Relaxed structures: LiMnSb

In LiMnSb, one Sb atom in 8 was replaced by S, Se or Sn. All runs used one cell of 24 atoms, in which the atoms and the lattice relaxed.

LiMnSb (P4/nmm), spin-polarized, relaxed in r2SCAN:
{"group": "P4/nmm", "origin": 2, "cell": {"a": 4.523, "c": 6.613}, "sites": [["Li", "2a", 0.25, 0.75, 0], ["Mn", "2b", 0.25, 0.75, 0.5], ["Sb", "2c", 0.25, 0.25, 0.2597]]}

S substituting for Sb in LiMnSb (P4/nmm), 1 in 8, spin-polarized, relaxed in r2SCAN:
24
Lattice="-4.4565 4.4565 0 -4.4565 -4.4565 0 4.4565 0 13.0796" pbc="T T T"
Li -6.685 -2.18 0.048
Li -8.866 0 0.047
Li -4.504 0 0.047
Li -6.685 2.18 0.048
Sb -2.228 0 1.66
S -6.685 0 1.817
Mn -2.228 -2.296 3.188
Mn -4.524 0 3.188
Mn 0.068 0 3.188
Mn -2.228 2.296 3.188
Sb -4.456 -2.228 4.772
Sb -4.456 2.228 4.772
Li -2.228 -2.217 6.521
Li -4.445 0 6.521
Li -0.012 0 6.521
Li -2.228 2.217 6.521
Sb -2.228 0 8.249
Sb 2.228 0 8.216
Mn -2.228 -2.239 9.841
Mn -4.468 0 9.841
Mn 0.011 0 9.841
Mn -2.228 2.239 9.841
Sb 0 -2.228 11.459
Sb 0 2.228 11.459

S substituting for Sb in LiMnSb (P4/nmm), 1 in 8, spin-polarized, relaxed in PBEsol:
{"group": "I4mm", "cell": {"a": 6.068, "c": 25.824}, "sites": [["Li", "8c", 0.2415, 0.2415, 0.7541], ["Li", "8c", 0.2497, 0.2497, 0.4984], ["Mn", "8c", 0.234, 0.234, 0.8702], ["Mn", "8c", 0.2498, 0.2498, 0.1266], ["S", "2a", 0, 0, 0.8193], ["Sb", "2a", 0, 0, 0.0657], ["Sb", "2a", 0, 0, 0.3167], ["Sb", "2a", 0, 0, 0.566], ["Sb", "4b", 0, 0.5, 0.1874], ["Sb", "4b", 0, 0.5, 0.4302]]}

Se substituting for Sb in LiMnSb (P4/nmm), 1 in 8, spin-polarized, relaxed in r2SCAN:
{"group": "I4mm", "cell": {"a": 6.333, "c": 26.271}, "sites": [["Li", "8c", 0.2477, 0.2477, 0.7504], ["Li", "8c", 0.2491, 0.2491, 0.4999], ["Mn", "8c", 0.2484, 0.2484, 0.8736], ["Mn", "8c", 0.2491, 0.2491, 0.1258], ["Sb", "2a", 0, 0, 0.0644], ["Sb", "2a", 0, 0, 0.3134], ["Sb", "2a", 0, 0, 0.5653], ["Sb", "4b", 0, 0.5, 0.1871], ["Sb", "4b", 0, 0.5, 0.4335], ["Se", "2a", 0, 0, 0.8169]]}

Se substituting for Sb in LiMnSb (P4/nmm), 1 in 8, spin-polarized, relaxed in PBEsol:
{"group": "I4mm", "cell": {"a": 6.107, "c": 25.96}, "sites": [["Li", "8c", 0.2462, 0.2462, 0.7519], ["Li", "8c", 0.2498, 0.2498, 0.4994], ["Mn", "8c", 0.2423, 0.2423, 0.8724], ["Mn", "8c", 0.2498, 0.2498, 0.126], ["Sb", "2a", 0, 0, 0.066], ["Sb", "2a", 0, 0, 0.3161], ["Sb", "2a", 0, 0, 0.5663], ["Sb", "4b", 0, 0.5, 0.1861], ["Sb", "4b", 0, 0.5, 0.4318], ["Se", "2a", 0, 0, 0.8171]]}

Sn substituting for Sb in LiMnSb (P4/nmm), 1 in 8, spin-polarized, relaxed in r2SCAN:
{"group": "I4mm", "cell": {"a": 6.353, "c": 26.733}, "sites": [["Li", "8c", 0.2486, 0.2486, 0.7502], ["Li", "8c", 0.25, 0.25, 0.4999], ["Mn", "8c", 0.2472, 0.2472, 0.6247], ["Mn", "8c", 0.2498, 0.2498, 0.8752], ["Sb", "2a", 0, 0, 0.1844], ["Sb", "2a", 0, 0, 0.4352], ["Sb", "2a", 0, 0, 0.9353], ["Sb", "4b", 0, 0.5, 0.064], ["Sb", "4b", 0, 0.5, 0.3154], ["Sn", "2a", 0, 0, 0.6859]]}

Sn substituting for Sb in LiMnSb (P4/nmm), 1 in 8, spin-polarized, relaxed in PBEsol:
24
Lattice="-4.3181 4.319 0 -4.3181 -4.319 0 4.3181 0 13.2669" pbc="T T T"
Li -6.477 -2.151 0
Li -8.628 0 -0.001
Li -4.327 0 -0.001
Li -6.477 2.151 0
Sn -6.477 0 1.742
Sb -2.159 0 1.762
Mn -2.159 -2.169 3.327
Mn -4.328 0 3.328
Mn 0.01 0 3.328
Mn -2.159 2.169 3.327
Sb -4.318 -2.159 4.897
Sb -4.318 2.159 4.897
Li -2.159 -2.158 6.632
Li -4.316 0 6.631
Li -0.002 0 6.631
Li -2.159 2.158 6.632
Sb -2.159 0 8.383
Sb 2.159 0 8.381
Mn -2.159 -2.161 9.943
Mn -4.319 0 9.943
Mn 0.001 0 9.943
Mn -2.159 2.161 9.943
Sb 0 -2.159 11.502
Sb 0 2.159 11.502
